Nb3WS6 (R3)

Nb3WS6 was built from Nb3WO6 (R3; itself made from V3MoO6 by substitution) by replacing O by S.

How was it computed?
We optimised the atoms and lattice with plane-wave r2SCAN in VASP, keeping the symmetry. We then ran the hybrid HSE06 (VASP) on the result. For comparison we relaxed it with PBEsol (Quantum ESPRESSO) and the machine-learned potential PET-OMAD-S.

Computing times, on virtual CPUs of a shared Intel Xeon server
Method | k-points | One run
r2SCAN (VASP) | 7×7×7 | not given
r2SCAN (GPAW) | 7×7×7 | 13 min on 8 CPUs
PBEsol (Quantum ESPRESSO) | 7×7×7 | not given
HSE06 (VASP) | 6×6×6 | not given
PET-OMAD-S | n/a | under 1 s on 1 CPU
One run is the wall time to compute the 10-atom cell from scratch, at fixed geometry with those k-points, plus any analysis of its bands, orbitals and charges, which differs between methods. HSE06 (VASP) takes its exact exchange from every second k-point along each axis.

The formation energy's elemental references include the S8 molecule. HSE06 tends to make a metal's bands too wide and its moments too large, so a GGA is often nearer to measurement. The density of states is a broadened average over interpolated bands, and can be 20% or more from the value at the Fermi level itself. A review of the runs doubts the density of states, as the average over energy may be far from the value at the Fermi level itself, and can even change the other way.

Where are the atoms?
The crystal is trigonal (R3). Its primitive cell in extended XYZ format, in Å:
10
Lattice="2.9015 1.6752 6.0921 -2.9015 1.6752 6.0921 0 -3.3504 6.0921" pbc="T T T"
S -1.908 -0.005 10.635
S 0.958 -1.65 10.635
S 0.95 1.654 10.635
S -1.017 1.622 7.637
S -0.896 -1.692 7.637
S 1.913 0.07 7.637
Nb 0 0 12.196
Nb 0 0 15.216
Nb 0 0 6.098
W 0 0 3.055

What does the calculation predict?
Property | Method and value
Formation energy (eV/atom) | r2SCAN gives −0.984, PBEsol gives −0.961
Volume per atom (Å³) | r2SCAN gives 17.77, PBEsol gives 17.18, PET-OMAD-S gives 17.13
Bulk modulus (GPa) | PET-OMAD-S gives 135
Density of states at E_F (states/eV per atom) | r2SCAN gives 0.61, HSE06 gives 0.46, PBEsol gives 0.57

It has no band gap in r2SCAN, and the states at the Fermi level are mainly Nb d and W d. It has none in HSE06 either.

What is known of its stability?
At 0 K, PET-OMAD-S finds no imaginary vibration in a supercell of 80 atoms.